Relaxed structures: MnVC2

In MnVC2, every V atom was replaced by Cr, Nb, Ta or W. Each began in the structure of MnVC2, and the atoms and the lattice relaxed within its symmetry.

MnTaC2 (Amm2), held on the lattice of MnVC2, spin-polarized, relaxed in PBEsol (GPAW) (doubtful):
{"group": "Amm2", "cell": {"a": 2.588, "b": 3.431, "c": 7.145}, "sites": [["C", "2a", 0, 0, 0.5592], ["C", "2b", 0.5, 0, 0.4397], ["Mn", "2b", 0.5, 0, 0.1527], ["Ta", "2a", 0, 0, 0.8484]]}
